SrSnN2O8 (C2/m)

This crystal was modelled from SrSnP2O8 (C2/m) by replacing P by N.

How was it computed?
r2SCAN: meta-GGA DFT (our DFT code), gave the structure
G0W0@r2SCAN: many-body GW (VASP), at the r2SCAN geometry
PBEsol: plane-wave DFT (our DFT code), relaxed for itself

Computing times, on virtual CPUs of a shared AMD EPYC server
Method | k-points | One run
r2SCAN (our DFT code) | 6×6×3 | 46 s on 1 CPU
PBEsol (our DFT code) | 6×6×3 | 26 s on 1 CPU
r2SCAN+D3(BJ)-ATM (our DFT code) | 6×6×3 | 18 s on 1 CPU
HSE06 (VASP) | 3×3×2 | not given
G0W0@r2SCAN (VASP) | 4×4×2 | not given
QSGW (VASP) | 2×2×1 | not given
G0W0+BSE (VASP) | 6×6×3 | not given
One run is the wall time to compute the 12-atom cell from scratch, at fixed geometry with those k-points, plus any analysis of its bands, orbitals and charges, which differs between methods. The time of a method with +BSE in its name includes its semilocal bands and screening, but not the run whose gap it borrows.

A machine-learned potential finds that this structure, once disturbed, distorts and gains at least 32 meV per atom. The G0W0@r2SCAN gap is rough, as its basis and k-mesh aren't fully converged.

Where are the atoms?
The crystal is monoclinic (C2/m). Its primitive cell in fractional coordinates:
a, b, c = 4.529, 4.529, 7.533 Å; α, β, γ = 95.4°, 95.4°, 65.84°
O 0.2713 0.2713 0.5583
O 0.7287 0.7287 0.4417
O 0.3093 0.3093 0.8646
O 0.6907 0.6907 0.1354
O 0.7385 0.2782 0.2886
O 0.2615 0.7218 0.7114
O 0.7218 0.2615 0.7114
O 0.2782 0.7385 0.2886
N 0.3788 0.3788 0.7136
N 0.6212 0.6212 0.2864
Sr 0 0 0
Sn 0 0 0.5

What does the calculation predict?
Method | Band gap (eV) | Formation energy (eV/atom) | Volume per atom (Å³) | Harmonic-mean electron mass (m_e)
r2SCAN | 3.41 | −0.897 | 11.68 | 0.652
G0W0@r2SCAN | 5.42 | n/a | n/a | n/a
PBEsol | 2.68 | −0.936 | 11.67 | 0.642

In r2SCAN the gap is direct; the valence edge is mainly O p; the conduction edge is mainly Sn s and O p. QSGW tends to overestimate gaps. The self-consistent QSGW in the program VASP gives a band gap of 6.59 eV. The machine-learned potential SevenNet-l3i5 disagrees on the volume per atom, giving 12.56 Å³. Excitons were added by the Bethe-Salpeter equation (G0W0+BSE, in VASP), on r2SCAN bands moved rigidly to the gap of G0W0@r2SCAN. In tests, such excitons' binding energies lay 10 to 90% above those of published calculations. The ions are held still. In a polar crystal their screening weakens the real binding, at times severalfold if it is well under 1 eV. The equation's k-mesh and limited bands can put its refractive index 5% off, or 10% near the absorption edge. Too narrow a borrowed gap puts the excitons too low by as much, and an index too high. In G0W0+BSE, the lowest direct exciton's binding energy is 0.96 eV and the mean refractive index at 589 nm is 1.81. The binding energy counts from the smallest direct gap, and that exciton is dark or weak.

What is known of its stability?
At 0 K, r2SCAN finds it unstable, with imaginary vibration at the zone centre (down to 114i cm⁻¹).